Relaxed structures: AuCuSnBi

In AuCuSnBi, every Au atom was replaced by Co, Ni, Ag or In. Each began in the structure of AuCuSnBi, and the atoms and the lattice relaxed within its symmetry.

AuCuSnBi (P3m1), relaxed in rSCAN (VASP):
{"group": "P3m1", "cell": {"a": 4.395, "c": 5.333}, "sites": [["Au", "1a", 0, 0, 0.0105], ["Bi", "1c", "2/3", "1/3", 0.724], ["Cu", "1a", 0, 0, 0.4988], ["Sn", "1b", "1/3", "2/3", 0.2667]]}

CoCuSnBi (P3m1), relaxed in rSCAN (VASP):
{"group": "P3m1", "cell": {"a": 4.081, "c": 5.182}, "sites": [["Bi", "1c", "2/3", "1/3", 0.772], ["Co", "1a", 0, 0, 0.0106], ["Cu", "1a", 0, 0, 0.4934], ["Sn", "1b", "1/3", "2/3", 0.224]]}

NiCuSnBi (P3m1), relaxed in rSCAN (VASP):
{"group": "P3m1", "cell": {"a": 4.133, "c": 5.152}, "sites": [["Bi", "1c", "2/3", "1/3", 0.7691], ["Cu", "1a", 0, 0, 0.4929], ["Ni", "1a", 0, 0, 0.0089], ["Sn", "1b", "1/3", "2/3", 0.2292]]}

AgCuSnBi (P3m1), relaxed in rSCAN (VASP):
{"group": "P3m1", "cell": {"a": 4.347, "c": 5.488}, "sites": [["Ag", "1a", 0, 0, 0.0097], ["Bi", "1c", "2/3", "1/3", 0.7108], ["Cu", "1a", 0, 0, 0.4939], ["Sn", "1b", "1/3", "2/3", 0.2856]]}

InCuSnBi (P3m1), relaxed in rSCAN (VASP):
{"group": "P3m1", "cell": {"a": 4.5, "c": 5.753}, "sites": [["Bi", "1c", "2/3", "1/3", 0.6889], ["Cu", "1a", 0, 0, 0.4873], ["In", "1a", 0, 0, 0.0093], ["Sn", "1b", "1/3", "2/3", 0.3144]]}

CoCuSnBi (P3m1), held on the lattice of AuCuSnBi, spin-polarized, relaxed in rSCAN (VASP) (doubtful):
{"group": "P3m1", "cell": {"a": 4.397, "c": 5.331}, "sites": [["Bi", "1c", "2/3", "1/3", 0.779], ["Co", "1a", 0, 0, 0.0098], ["Cu", "1a", 0, 0, 0.4872], ["Sn", "1b", "1/3", "2/3", 0.224]]}
